Crystal record: W2V2S2Te5Se (Cm)

This crystal was derived from WMoSSe3 (Pm; itself made from MoSe2 by substitution) by replacing 83.3% of the Se by Te in an ordered pattern, then replacing Mo by V.

VASP relaxed the cell in r2SCAN+D3(BJ), with PBE PAW potentials (S, V_sv, Se, Te, W_sv), a 500 eV cutoff, Gaussian smearing of 0.1 eV. That geometry also served for the hybrid HSE06+D3(BJ) (VASP). A copy was also relaxed with rev-vdW-DF2 (VASP).

Computing times, on virtual CPUs of a shared Intel Xeon server
Method | k-points | One run
r2SCAN+D3(BJ) (VASP) | 6×6×6 | not given
r2SCAN+D3(BJ) (GPAW) | 6×6×6 | 12 min on 8 CPUs
rev-vdW-DF2 (VASP) | 6×6×6 | not given
HSE06+D3(BJ) (VASP) | 6×6×6 | not given
PBEsol+DMFT (w2dynamics) | 6×6×6 | not given
One run is the wall time to compute the 12-atom cell from scratch, at fixed geometry with those k-points, plus any analysis of its bands, orbitals and charges, which differs between methods. HSE06+D3(BJ) (VASP) takes its exact exchange from every second k-point along each axis. DMFT's k-points and times are for primitive cells, which can have fewer atoms, and one run covers its bands and all the iterations of its loop.

The formation energy's elemental references include the S8 molecule. HSE06+D3(BJ) tends to make a metal's bands too wide and its moments too large, so a GGA is often nearer to measurement. The density of states is a broadened average over interpolated bands, and can be 20% or more from the value at the Fermi level itself.

The crystal is monoclinic (Cm). Its primitive cell in fractional coordinates:
a, b, c = 6.854, 6.854, 7.798 Å; α, β, γ = 91.81°, 113.94°, 120.16°
S 0.4662 0.7428 0.2168
S 0.974 0.2506 0.2168
Te 0.6581 0.0696 0.7271
Te 0.1575 0.569 0.7271
Te 0.68 0.5807 0.7607
Te 0.5102 0.2632 0.2734
Te 0.0003 0.7587 0.259
Se 0.196 0.0869 0.7829
V 0.6682 0.3148 0.007
V 0.1922 0.8387 0.007
W 0.1678 0.3391 0.0069
W 0.6602 0.8513 0.0115

Property | Method and value
Formation energy (eV/atom) | r2SCAN+D3(BJ) gives −0.436, rev-vdW-DF2 gives −0.400
Volume per atom (Å³) | r2SCAN+D3(BJ) gives 23.03, rev-vdW-DF2 gives 22.97
Density of states within 0.4 eV of E_F (states/eV per atom) | r2SCAN+D3(BJ) gives 0.48, HSE06+D3(BJ) gives 0.34, rev-vdW-DF2 gives 0.56

It has no band gap in r2SCAN+D3(BJ), and the states at the Fermi level are mainly V d and W d. It has none in HSE06+D3(BJ) either. Dynamical mean-field theory (PBEsol+DMFT in w2dynamics; U = 4.9 eV and J = 0.64 eV on V d; a static U of 3 eV on S p and 3 eV on Se p and 2 eV on Te p) describes the paramagnet at 600 K. Such results depend on U and J, and some true Mott insulators stay metals. The paramagnet is a Fermi liquid. It has a mass enhancement of 1.2 and no large unscreened d moment.